Relaxed structures: Zn2AlTe4

In Zn2AlTe4, one Al atom in 4 was replaced by Cd, Sn or Pb. All runs used one cell of 28 atoms, in which the atoms and the lattice relaxed.

Zn2AlTe4 (P-42m), relaxed in HSE06:
{"group": "P-42m", "cell": {"a": 6.114, "c": 5.704}, "sites": [["Al", "1b", 0.5, 0.5, 0.5], ["Te", "4n", 0.2381, 0.2381, 0.2694], ["Zn", "2e", 0, 0.5, 0]]}

Cd substituting for Al in Zn2AlTe4 (P-42m), 1 in 4, relaxed in r2SCAN:
{"group": "I-42m", "cell": {"a": 12.137, "c": 11.638}, "sites": [["Al", "2a", 0, 0, 0], ["Al", "4c", 0, 0.5, 0], ["Cd", "2b", 0, 0, 0.5], ["Te", "8i", 0.1291, 0.1291, 0.122], ["Te", "8i", 0.1398, 0.1398, 0.6233], ["Te", "16j", 0.1296, 0.367, 0.3853], ["Zn", "16j", 0.0026, 0.2535, 0.7504]]}

Cd substituting for Al in Zn2AlTe4 (P-42m), 1 in 4, relaxed in PBEsol:
{"group": "I-42m", "cell": {"a": 11.931, "c": 11.475}, "sites": [["Al", "2a", 0, 0, 0], ["Al", "4c", 0, 0.5, 0], ["Cd", "2b", 0, 0, 0.5], ["Te", "8i", 0.1326, 0.1326, 0.1198], ["Te", "8i", 0.1436, 0.1436, 0.6187], ["Te", "16j", 0.1335, 0.3637, 0.3875], ["Zn", "16j", 0.0025, 0.2527, 0.7495]]}

Cd substituting for Al in Zn2AlTe4 (P-42m), 1 in 4, relaxed in HSE06:
{"group": "I-42m", "cell": {"a": 12.195, "c": 11.54}, "sites": [["Al", "2a", 0, 0, 0], ["Al", "4c", 0, 0.5, 0], ["Cd", "2b", 0, 0, 0.5], ["Te", "8i", 0.1286, 0.1286, 0.1216], ["Te", "8i", 0.1406, 0.1406, 0.6209], ["Te", "16j", 0.1296, 0.3665, 0.3875], ["Zn", "16j", 0.003, 0.2539, 0.7501]]}

Sn substituting for Al in Zn2AlTe4 (P-42m), 1 in 4, relaxed in r2SCAN:
{"group": "I-42m", "cell": {"a": 12.18, "c": 11.629}, "sites": [["Al", "2a", 0, 0, 0], ["Al", "4c", 0, 0.5, 0], ["Sn", "2b", 0, 0, 0.5], ["Te", "8i", 0.1303, 0.1303, 0.1183], ["Te", "8i", 0.1387, 0.1387, 0.6214], ["Te", "16j", 0.1303, 0.3689, 0.3832], ["Zn", "16j", 0.001, 0.2523, 0.2478]]}

Sn substituting for Al in Zn2AlTe4 (P-42m), 1 in 4, relaxed in PBEsol:
{"group": "I-42m", "cell": {"a": 11.971, "c": 11.531}, "sites": [["Al", "2a", 0, 0, 0], ["Al", "4c", 0, 0.5, 0], ["Sn", "2b", 0, 0, 0.5], ["Te", "8i", 0.1336, 0.1336, 0.1163], ["Te", "8i", 0.1419, 0.1419, 0.62], ["Te", "16j", 0.1334, 0.3655, 0.3853], ["Zn", "16j", 0.0008, 0.2523, 0.248]]}

Sn substituting for Al in Zn2AlTe4 (P-42m), 1 in 4, relaxed in HSE06:
{"group": "I-42m", "cell": {"a": 12.226, "c": 11.586}, "sites": [["Al", "2a", 0, 0, 0], ["Al", "4c", 0, 0.5, 0], ["Sn", "2b", 0, 0, 0.5], ["Te", "8i", 0.1303, 0.1303, 0.1165], ["Te", "8i", 0.1379, 0.1379, 0.6204], ["Te", "16j", 0.1302, 0.3691, 0.3845], ["Zn", "16j", 0.0014, 0.2524, 0.2474]]}

Pb substituting for Al in Zn2AlTe4 (P-42m), 1 in 4, relaxed in r2SCAN:
{"group": "I-42m", "cell": {"a": 12.166, "c": 11.717}, "sites": [["Al", "2a", 0, 0, 0], ["Al", "4c", 0, 0.5, 0], ["Pb", "2b", 0, 0, 0.5], ["Te", "8i", 0.1294, 0.1294, 0.1203], ["Te", "8i", 0.1437, 0.1437, 0.6247], ["Te", "16j", 0.1293, 0.3682, 0.3836], ["Zn", "16j", 0.0003, 0.2533, 0.7525]]}

Pb substituting for Al in Zn2AlTe4 (P-42m), 1 in 4, relaxed in PBEsol:
{"group": "I-42m", "cell": {"a": 11.951, "c": 11.612}, "sites": [["Al", "2a", 0, 0, 0], ["Al", "4c", 0, 0.5, 0], ["Pb", "2b", 0, 0, 0.5], ["Te", "8i", 0.1323, 0.1323, 0.1197], ["Te", "8i", 0.1483, 0.1483, 0.6215], ["Te", "16j", 0.1326, 0.3649, 0.3858], ["Zn", "16j", 0.0011, 0.2533, 0.7512]]}

Pb substituting for Al in Zn2AlTe4 (P-42m), 1 in 4, relaxed in HSE06:
{"group": "I-42m", "cell": {"a": 12.212, "c": 11.656}, "sites": [["Al", "2a", 0, 0, 0], ["Al", "4c", 0, 0.5, 0], ["Pb", "2b", 0, 0, 0.5], ["Te", "8i", 0.1297, 0.1297, 0.1182], ["Te", "8i", 0.1426, 0.1426, 0.6232], ["Te", "16j", 0.1294, 0.3683, 0.3849], ["Zn", "16j", 0.0003, 0.2533, 0.247]]}
